Relaxed structures: PbCd3S4

In PbCd3S4, one S atom in 16 (next to 3 Cd) was replaced by As or Br. All runs used one cell of 32 atoms, in which the atoms and the lattice relaxed.

PbCd3S4 (Pm), relaxed in LDA (SIESTA):
{"group": "Pm", "cell": {"a": 7.054, "b": 4.116, "c": 7.076, "beta": 98.3}, "sites": [["Cd", "1a", 0.65, 0, 0.9846], ["Cd", "1b", 0.1345, 0.5, 0.0177], ["Cd", "1b", 0.8564, 0.5, 0.5005], ["Pb", "1a", 0.3926, 0, 0.5341], ["S", "1a", 0.2873, 0, 0.9122], ["S", "1a", 0.7155, 0, 0.3372], ["S", "1b", 0.1724, 0.5, 0.3768], ["S", "1b", 0.7914, 0.5, 0.845]]}

As substituting for S (next to 3 Cd) in PbCd3S4 (Pm), 1 in 16, spin-polarized, relaxed in r2SCAN (our DFT code):
32
Lattice="-6.9317 0 7.2899 7.0465 0 7.3855 -6.9891 8.5593 -0.0478" pbc="T T T"
S -2.429 1.872 1.045
S 0.977 0 2.433
Pb -3.58 3.963 2.571
Cd 0.139 0 4.875
Cd -6.946 4.302 4.908
S 4.431 0 4.985
Cd 0.043 4.257 4.956
As -2.467 0 5.128
S -2.486 4.393 5.122
S -6.042 2.133 5.977
Cd -10.45 6.33 6.031
S 0.969 2.149 6.124
Cd -3.461 2.229 6.078
S -6.021 6.41 6.076
Cd -3.471 6.494 6.104
Cd 3.518 2.066 6.151
Cd -6.803 2.042 8.425
S -9.577 6.011 8.412
Cd -7.038 6.3 8.439
S -2.372 6.688 8.382
Cd -0.049 2.259 8.487
S -2.588 2.549 8.46
Cd 0.186 6.518 8.473
Pb -3.151 0 9.583
S 0.553 0 9.667
S -6.375 4.188 9.723
S 0.614 4.372 9.771
Pb 3.48 0 9.932
Pb -3.522 4.597 9.908
Cd 0.073 0 12.232
S -2.428 4.167 12.46
S -5.985 6.426 13.315

As substituting for S (next to 3 Cd) in PbCd3S4 (Pm), 1 in 16, spin-polarized, relaxed in PBEsol (our DFT code):
32
Lattice="-6.8604 0 7.2768 6.9375 0 7.3375 -6.899 8.4697 -0.0304" pbc="T T T"
S -2.377 1.875 1.08
S 1.05 0 2.421
Pb -3.529 3.969 2.544
Cd 0.154 0 4.817
Cd 0.025 4.213 4.941
Cd -6.874 4.257 4.911
As -2.44 0 5.011
S 4.346 0 5.06
S -2.482 4.342 5.098
S -5.995 2.114 5.99
Cd -3.445 2.173 5.995
Cd -10.344 6.296 5.965
S 0.932 2.123 6.099
S -5.967 6.347 6.069
Cd -3.441 6.398 6.138
Cd 3.458 2.071 6.169
S -9.494 5.999 8.327
Cd -6.696 2.014 8.434
Cd -0.081 2.23 8.432
S -2.595 2.47 8.357
Cd -6.98 6.24 8.401
S -2.339 6.595 8.387
Cd 0.203 6.455 8.464
Pb -2.994 0 9.615
S 0.417 0 9.663
S -6.329 4.166 9.713
S 0.57 4.304 9.743
Pb 3.348 0 9.839
Pb -3.491 4.501 9.851
Cd 0.019 0 12.229
S -2.444 4.128 12.405
S -5.957 6.355 13.297

As substituting for S (next to 3 Cd) in PbCd3S4 (Pm), 1 in 16, spin-polarized, relaxed in r2SCAN+rVV10 (our DFT code):
32
Lattice="-6.827 0 7.0772 6.999 0 7.2261 -6.913 8.5821 -0.0745" pbc="T T T"
S -2.361 1.804 0.955
S 1.075 0 2.35
Pb -3.606 3.725 2.613
Cd 0.168 0 4.747
S 4.364 0 4.696
Cd -6.833 4.315 4.735
Cd 0.08 4.267 4.809
S -2.424 4.41 5.033
As -2.405 0 5.157
S -5.912 2.123 5.701
Cd 3.486 2.031 5.942
S -5.955 6.422 5.889
Cd -3.427 6.552 5.867
S 0.958 2.16 5.964
Cd -10.269 6.305 5.981
Cd -3.356 2.277 6.055
Cd -6.654 2.001 8.132
S -2.275 6.778 8.106
Cd -7.014 6.26 8.22
Cd 0.259 6.581 8.206
Cd -0.101 2.323 8.295
S -9.539 5.859 8.385
S -2.626 2.723 8.46
Pb -3.005 0 9.107
S 0.583 0 9.304
S -6.232 4.146 9.393
S 0.681 4.436 9.467
Pb 3.486 0 9.746
Pb -3.52 4.858 9.765
Cd 0.114 0 11.84
S -2.338 4.172 12.185
S -5.826 6.459 12.853

As substituting for S (next to 3 Cd) in PbCd3S4 (Pm), 1 in 16, spin-polarized, relaxed in LDA (SIESTA) (doubtful):
32
Lattice="-6.8596 0 7.1883 6.8596 0 7.1746 -6.8596 8.4059 0.0069" pbc="T T T"
S -2.267 1.837 1.065
S 1.132 0 2.403
Pb -3.528 3.827 2.543
Cd 0.135 0 4.734
As -2.437 0 4.824
Cd -6.853 4.228 4.867
Cd 0.007 4.178 4.86
S 4.243 0 4.971
S -2.481 4.286 5.054
S -5.967 2.091 5.889
Cd -3.434 2.096 5.894
Cd -10.293 6.31 5.901
S 0.894 2.107 6.009
S -5.965 6.299 6.016
Cd 3.4 2.087 6.073
Cd -3.459 6.319 6.08
S -2.267 6.569 8.246
Cd -6.612 1.972 8.32
Cd -0.194 2.249 8.277
S -2.704 2.486 8.273
S -9.564 5.92 8.28
Cd -7.053 6.157 8.283
Cd 0.248 6.434 8.313
Pb -2.914 0 9.464
S 0.101 0 9.486
Pb 3.159 0 9.545
S -6.329 4.129 9.577
S 0.531 4.277 9.57
Pb -3.528 4.579 9.725
Cd -0.088 0 12.043
S -2.481 4.12 12.235
S -5.967 6.314 13.07

Br substituting for S (next to 3 Cd) in PbCd3S4 (Pm), 1 in 16, relaxed in r2SCAN (our DFT code):
32
Lattice="-6.6641 0 7.1395 7.3297 0 7.765 -6.9969 8.468 -0.3127" pbc="T T T"
S 0.127 0 2.404
Pb -3.527 4.016 2.578
Cd -6.64 4.239 4.6
Cd 0.526 0 4.916
Cd 0.357 4.229 4.912
S -2.158 4.25 5.141
Br -2.15 0 5.731
S -5.709 2.116 5.792
S -5.753 6.339 5.815
Cd -3.196 6.446 5.868
S 1.244 2.129 6.127
Cd -10.283 6.003 6.146
Cd 3.8 2.022 6.181
Cd -3.286 2.465 6.459
Cd -6.786 2.13 8.138
Cd -6.591 6.35 8.283
S -2.35 6.427 8.256
S -9.224 6.226 8.433
Cd 0.211 6.338 8.451
S 4.647 2.041 8.568
Cd 0.406 2.118 8.596
S -2.227 2.242 8.746
S -5.99 4.16 9.466
S 1.307 0 9.742
S 1.007 4.308 9.779
Pb -3.373 0 9.907
Pb -3.195 4.452 10.03
Pb 4.163 0 10.231
S -1.807 0 12.209
Cd 0.781 0 12.272
S -1.825 4.218 12.593
S -5.376 6.352 13.244

Br substituting for S (next to 3 Cd) in PbCd3S4 (Pm), 1 in 16, relaxed in PBEsol (our DFT code):
32
Lattice="-6.6199 0 7.1112 7.219 0 7.6762 -6.9195 8.3997 -0.2825" pbc="T T T"
S 0.099 0 2.391
Pb -3.487 4.012 2.551
Cd -6.587 4.205 4.603
Cd 0.487 0 4.888
Cd 0.332 4.195 4.886
S -2.168 4.218 5.102
Br -2.168 0 5.663
S -5.687 2.101 5.787
S -5.725 6.291 5.805
Cd -3.192 6.398 5.827
Cd 3.728 2.001 6.109
S 1.195 2.109 6.088
Cd -10.196 5.96 6.124
Cd -3.276 2.439 6.407
Cd -6.743 2.128 8.111
S -2.353 6.357 8.192
Cd -6.535 6.316 8.256
S -9.141 6.218 8.381
Cd 0.176 6.272 8.394
S 4.566 2.043 8.474
Cd 0.385 2.084 8.539
S -2.221 2.181 8.663
S -5.971 4.138 9.439
S 1.281 0 9.686
S 0.948 4.262 9.721
Pb -3.404 0 9.84
Pb -3.187 4.388 9.945
Pb 4.137 0 10.14
S -1.84 0 12.12
Cd 0.73 0 12.181
S -1.868 4.182 12.495
S -5.387 6.299 13.181

Br substituting for S (next to 3 Cd) in PbCd3S4 (Pm), 1 in 16, relaxed in r2SCAN+rVV10 (our DFT code):
32
Lattice="-6.575 0 6.9611 7.378 0 7.7074 -6.9765 8.3972 -0.3732" pbc="T T T"
S 0.016 0 2.355
Pb -3.536 3.863 2.582
Cd -6.555 4.199 4.433
Cd 0.614 0 4.814
Cd 0.422 4.198 4.806
S -2.069 4.221 5.049
S -5.574 2.089 5.583
S -5.683 6.272 5.655
Cd -3.148 6.408 5.71
Br -2.035 0 5.751
S 1.294 2.125 6.028
Cd -10.173 5.931 6.023
Cd 3.829 1.99 6.083
Cd -3.197 2.467 6.396
Cd -6.702 2.111 7.882
Cd -6.545 6.293 8.103
S -2.267 6.399 8.076
S -9.147 6.083 8.319
Cd 0.274 6.286 8.255
S 4.709 1.998 8.449
Cd 0.432 2.104 8.477
S -2.171 2.314 8.693
S -5.853 4.099 9.199
S 1.417 0 9.529
S 1.124 4.298 9.573
Pb -3.32 0 9.71
Pb -3.135 4.534 9.916
Pb 4.295 0 10.167
S -1.671 0 11.924
Cd 0.905 0 12.032
S -1.668 4.176 12.383
S -5.172 6.309 12.917

Br substituting for S (next to 3 Cd) in PbCd3S4 (Pm), 1 in 16, relaxed in LDA (SIESTA):
32
Lattice="-6.4696 0 6.8168 7.2933 0 7.5796 -6.8815 8.3352 -0.3814" pbc="T T T"
S 0.008 0 2.293
Pb -3.486 3.813 2.556
Cd -6.448 4.175 4.329
Cd 0.633 0 4.728
Cd 0.434 4.16 4.71
S -2.026 4.22 4.968
S -5.47 2.078 5.43
S -5.602 6.225 5.537
Cd -3.1 6.386 5.605
Br -1.975 0 5.66
S 1.279 2.11 5.919
Cd -10.012 5.884 5.885
Cd 3.781 1.949 5.986
Cd -3.13 2.451 6.267
Cd -6.581 2.102 7.699
S -2.199 6.361 7.925
Cd -6.459 6.259 7.952
Cd 0.301 6.233 8.081
S -9.009 6.045 8.153
S 4.683 1.974 8.306
Cd 0.423 2.076 8.334
S -2.127 2.29 8.534
S -5.757 4.077 8.993
S 1.438 0 9.335
S 1.124 4.259 9.374
Pb -3.328 0 9.495
Pb -3.074 4.522 9.754
Pb 4.268 0 10.064
S -1.627 0 11.678
Cd 0.916 0 11.804
S -1.614 4.115 12.166
S -5.058 6.257 12.628
